LaBiAl2O6 (P42/mcm)

This crystal was built from LaYAl2O6 (I-42m; itself made from LaAlO3 by substitution) by replacing Y by Bi, then rearranging the Bi and La atoms into a pattern of space group P42/mcm.

Method
The DFT code relaxed the cell in PBEsol, with the DFT code's soft PAW datasets, plane waves to 420 eV, Gaussian smearing of 0.02 eV. That geometry also served for the hybrid HSEsol. A copy was also relaxed with the machine-learned potential MACE-MPA-0.

Computing times, on virtual CPUs of a shared Intel Xeon (Granite Rapids) server
Method | k-points | One run
PBEsol | 4×4×3 | 57 s on 1 CPU
r2SCAN+D3(BJ) | 4×4×3 | 29 s on 1 CPU
HSEsol | 2×2×2 | 2 min on 1 CPU
MACE-MPA-0 | n/a | under 1 s on 1 CPU
One run is the wall time to compute the 20-atom cell from scratch, at fixed geometry with those k-points, plus any analysis of its bands, orbitals and charges, which differs between methods.

A machine-learned potential finds that this structure, once disturbed, distorts and gains at least 8 meV per atom. Spin-orbit coupling is left out of the properties listed below, though the crystal holds Bi.

Properties
Property | Method and value
Band gap (eV) | PBEsol gives 2.85, HSEsol gives 3.94
Formation energy (eV/atom) | PBEsol gives −2.769, MACE-MPA-0 gives −2.824
Volume per atom (Å³) | PBEsol gives 10.74, MACE-MPA-0 gives 11.17
Harmonic-mean electron mass (m_e) | PBEsol gives 0.455

In PBEsol the gap is indirect; the valence edge is mainly O p; the conduction edge is mainly Bi p.

Stability
At 0 K, PBEsol finds it unstable, with imaginary vibration at the zone centre (down to 111i cm⁻¹). In PBEsol another ordering, of space group I-42m, lies 2 meV/atom lower.

Structure
data_LaBiAl2O6
_symmetry_space_group_name_H-M 'P42/mcm'
_symmetry_Int_Tables_number 132
_cell_length_a 5.309
_cell_length_b 5.309
_cell_length_c 7.618
_cell_angle_alpha 90
_cell_angle_beta 90
_cell_angle_gamma 90
loop_
_atom_site_label
_atom_site_fract_x
_atom_site_fract_y
_atom_site_fract_z
O1 0.2901 0.7099 0
O2 0.2105 0.2105 0
O3 0 0.5 0.25
Al1 0 0.5 0
Bi1 0 0 0.25
La1 0.5 0.5 0.25